Zr3MoC2N2 (Cm)

The starting structure is that of HfNbCN (R3m), with Hf replaced by Zr and Nb replaced by equal parts of Zr and Mo in one ordered arrangement.

We optimised the atoms and lattice with plane-wave r2SCAN in our DFT code, keeping the symmetry. We then ran the hybrid HSE06 (our DFT code) on the result. For comparison we relaxed it with PBEsol (our DFT code) and the machine-learned potential SevenNet-l3i5.

Computing times, on virtual CPUs of a shared AMD EPYC server
Method | k-points | One run
r2SCAN (our DFT code) | 11×11×6 | 2.7 min on 1 CPU
r2SCAN (VASP) | 11×11×6 | not given
PBEsol (our DFT code) | 11×11×6 | 83 s on 1 CPU
r2SCAN+SOC (our DFT code) | 11×11×6 | 4.8 min on 2 CPUs
r2SCAN-L (VASP) | 11×11×6 | not given
TM (VASP) | 11×11×6 | not given
HSE06 (our DFT code) | 10×10×6 | 3.7 min on 6 CPUs
SevenNet-l3i5 | n/a | under 1 s on 1 CPU
One run is the wall time to compute the 8-atom cell from scratch, at fixed geometry with those k-points, plus any analysis of its bands, orbitals and charges, which differs between methods.

The formation energy's elemental references include diamond-cubic C. HSE06 tends to make a metal's bands too wide and its moments too large, so a GGA is often nearer to measurement. The density of states is a broadened average over interpolated bands, and can be 20% or more from the value at the Fermi level itself. The k-mesh alone can make changes of about 3% in the density of states, so its trend here is hardly resolved.

The crystal is monoclinic (Cm). Its primitive cell in extended XYZ format, in Å:
8
Lattice="5.369 -1.6192 0.0074 5.369 1.6192 0.0074 -0.9572 0 5.5053" pbc="T T T"
C 1.046 0 2.039
C 5.887 0 4.85
N 3.899 0 0.696
N 8.791 0 3.446
Zr 0.032 0 0.029
Zr 2.003 0 4.152
Zr 4.926 0 2.75
Mo 7.649 0 1.358

Property | r2SCAN | HSE06 | PBEsol | SevenNet-l3i5
Formation energy (eV/atom) | −1.202 | n/a | −1.150 | −1.001
Volume per atom (Å³) | 11.97 | n/a | 11.66 | 12.18
Bulk modulus (GPa) | n/a | n/a | 263 | 239
Density of states at E_F (states/eV per atom) | 0.39 | 0.30 | 0.40 | n/a
Shear modulus (GPa) | n/a | n/a | 159 | 112
Debye temperature from elasticity (K) | n/a | n/a | 672 | 570
Highest phonon at Γ (cm⁻¹) | n/a | n/a | 655 | 614

It has no band gap in r2SCAN, and the states at the Fermi level are mainly Mo d and Zr d. It has none in HSE06 either.

At 0 K, PBEsol finds no imaginary vibration at the zone centre.